Relaxed structures: BaEr2NiO5

In BaEr2NiO5, every Ni atom was replaced by Co or Pd. Each began in the structure of BaEr2NiO5, and the atoms and the lattice relaxed within its symmetry.

BaEr2NiO5 (Immm), spin-polarized, relaxed in PBEsol:
{"group": "Immm", "cell": {"a": 3.699, "b": 5.69, "c": 11.15}, "sites": [["Ba", "2a", 0, 0, 0], ["Er", "4j", 0, 0.5, 0.2031], ["Ni", "2c", 0, 0, 0.5], ["O", "2d", 0, 0.5, 0], ["O", "8l", 0, 0.2382, 0.3545]]}

BaEr2NiO5 (Immm), spin-polarized, relaxed in r2SCAN:
{"group": "Immm", "cell": {"a": 3.749, "b": 5.728, "c": 11.296}, "sites": [["Ba", "2a", 0, 0, 0], ["Er", "4j", 0, 0.5, 0.2026], ["Ni", "2c", 0, 0, 0.5], ["O", "2d", 0, 0.5, 0], ["O", "8l", 0, 0.2395, 0.3502]]}

BaEr2CoO5 (Immm), spin-polarized, relaxed in PBEsol:
{"group": "Immm", "cell": {"a": 3.624, "b": 5.715, "c": 11.351}, "sites": [["Ba", "2a", 0, 0, 0], ["Co", "2c", 0, 0, 0.5], ["Er", "4j", 0, 0.5, 0.2047], ["O", "2d", 0, 0.5, 0], ["O", "8l", 0, 0.2403, 0.3537]]}

BaEr2PdO5 (Immm), spin-polarized, unstable to distortion according to a learned potential, relaxed in r2SCAN (doubtful):
{"group": "Immm", "cell": {"a": 3.896, "b": 5.713, "c": 11.634}, "sites": [["Ba", "2a", 0, 0, 0], ["Er", "4j", 0, 0.5, 0.2032], ["O", "2d", 0, 0.5, 0], ["O", "8l", 0, 0.243, 0.343], ["Pd", "2c", 0, 0, 0.5]]}
